Relaxed structures: GeTiO3

In a sheet of GeTiO3, every Ti atom was replaced by Si or Mo. Each began in the structure of GeTiO3, and the atoms and the in-plane lattice relaxed within its symmetry.

A sheet of GeSiO3, relaxed in PBEsol (Quantum ESPRESSO):
10
Lattice="4.6403 0 0 -2.3201 4.0186 0 0 0 16.7818" pbc="T T F"
Ge 2.32 1.34 6.37
O -0.641 1.34 7.412
O 1.481 2.794 7.412
O -0.839 3.904 7.412
Si 0 0 8.391
Si 0 2.679 8.391
O 0.641 1.34 9.37
O -1.481 2.794 9.37
O 0.839 3.904 9.37
Ge 2.32 1.34 10.412

A sheet of GeMoO3, relaxed in PBEsol (Quantum ESPRESSO):
10
Lattice="4.8098 0 0 -2.4049 4.1654 0 0 0 17.1277" pbc="T T F"
Ge 2.405 1.388 6.281
O 1.622 0.032 7.37
O 3.971 1.388 7.37
O 1.622 2.745 7.37
Mo 0 0 8.564
Mo 0 2.777 8.564
O 3.188 0.032 9.757
O 0.839 1.388 9.757
O 3.188 2.745 9.757
Ge 2.405 1.388 10.847

A sheet of GeSiO3, held on the lattice of GeTiO3, relaxed in PBEsol (Quantum ESPRESSO):
10
Lattice="4.978 0 0 -2.489 4.3111 0 0 0 17.1017" pbc="T T F"
Ge 2.489 1.437 6.66
O -0.665 1.437 7.604
O 1.577 3.016 7.604
O -0.912 4.169 7.604
Si 0 0 8.551
Si 0 2.874 8.551
O 0.665 1.437 9.498
O -1.577 3.016 9.498
O 0.912 4.169 9.498
Ge 2.489 1.437 10.442
